Relaxed structures: Au

One point defect at a time was put into pure Au: Au vacancy; O interstitial. The perfect cell has 27 atoms. Its lattice was held, and the atoms relaxed.

A neutral O interstitial in Au (Fm-3m), 27-atom cell, relaxed in PBEsol (Quantum ESPRESSO):
{"group": "Fm-3m", "cell": {"a": 12.239}, "sites": [["Au", "4a", 0, 0, 0], ["Au", "24e", 0, 0, 0.3172], ["Au", "32f", 0.1663, 0.1663, 0.3337], ["Au", "48h", 0, 0.1669, 0.1669], ["O", "4b", 0, 0, 0.5]]}
